PtCu5Ni (P1)

PtCu5Ni was built from PtNi6 (R-3; itself made from Ni by substitution) by replacing 83.3% of the Ni by Cu in an ordered pattern.

Method
Structure relaxed by r2SCAN in our DFT code. Also run on that structure: the hybrid HSE06 (our DFT code). Relaxed separately: PBEsol (our DFT code) and the machine-learned potential PET-OMat-S.

Computing times, on virtual CPUs of a shared AMD EPYC server
Method | k-points | One run
r2SCAN (our DFT code) | 9×9×9 | 3.1 min on 2 CPUs
r2SCAN (VASP) | 9×9×9 | not given
PBEsol (our DFT code) | 9×9×9 | 4.1 min on 1 CPU
r2SCAN+rVV10 (our DFT code) | 9×9×9 | 1.9 min on 2 CPUs
HSE06 (our DFT code) | 7×7×7 | 92 s on 6 CPUs
PET-OMat-S | n/a | under 1 s on 1 CPU
PBEsol+DMFT (w2dynamics) | 8×8×8 | not given
One run is the wall time to compute the 7-atom cell from scratch, at fixed geometry with those k-points, plus any analysis of its bands, orbitals and charges, which differs between methods. DMFT's k-points and times are for primitive cells, which can have fewer atoms, and one run covers its bands and all the iterations of its loop.

The properties listed below are for a state with no moment on Ni. HSE06 tends to make a metal's bands too wide and its moments too large, so a GGA is often nearer to measurement. The density of states is a broadened average over interpolated bands, and can be 20% or more from the value at the Fermi level itself.

Structure
data_PtCu5Ni
_symmetry_space_group_name_H-M 'P1'
_symmetry_Int_Tables_number 1
_cell_length_a 4.425
_cell_length_b 4.439
_cell_length_c 4.452
_cell_angle_alpha 99.65
_cell_angle_beta 99.13
_cell_angle_gamma 99.7
loop_
_atom_site_label
_atom_site_fract_x
_atom_site_fract_y
_atom_site_fract_z
Cu1 0.7939 0.0764 0.6488
Cu2 0.2041 0.9253 0.3523
Cu3 0.6488 0.7936 0.0719
Cu4 0.072 0.6436 0.7928
Ni1 0.9277 0.3539 0.2107
Cu5 0.3548 0.2075 0.9276
Pt1 0.4987 0.4997 0.4959

Stability
At 0 K, PET-OMat-S finds no imaginary vibration in a supercell of 56 atoms. Its r2SCAN energy of mixing from PtNi6 and PtCu6 in the R-3 structure is +17 meV/atom.

Properties
Method | Formation energy (eV/atom) | Volume per atom (Å³) | Bulk modulus (GPa) | Density of states within 0.4 eV of E_F (states/eV per atom)
r2SCAN | −0.060 | 11.91 | n/a | 0.50
HSE06 | n/a | n/a | n/a | 0.28
PBEsol | −0.055 | 11.77 | n/a | 0.55
PET-OMat-S | −0.064 | 12.26 | 165 | n/a

It has no band gap in r2SCAN. It has none in HSE06 either. Dynamical mean-field theory (PBEsol+DMFT in w2dynamics; U = 8.5 eV and J = 0.93 eV on Ni d) describes the paramagnet at 600 K. Such results depend on U and J. The paramagnet is a Fermi liquid. It has a mass enhancement of 1.4 and no large unscreened d moment.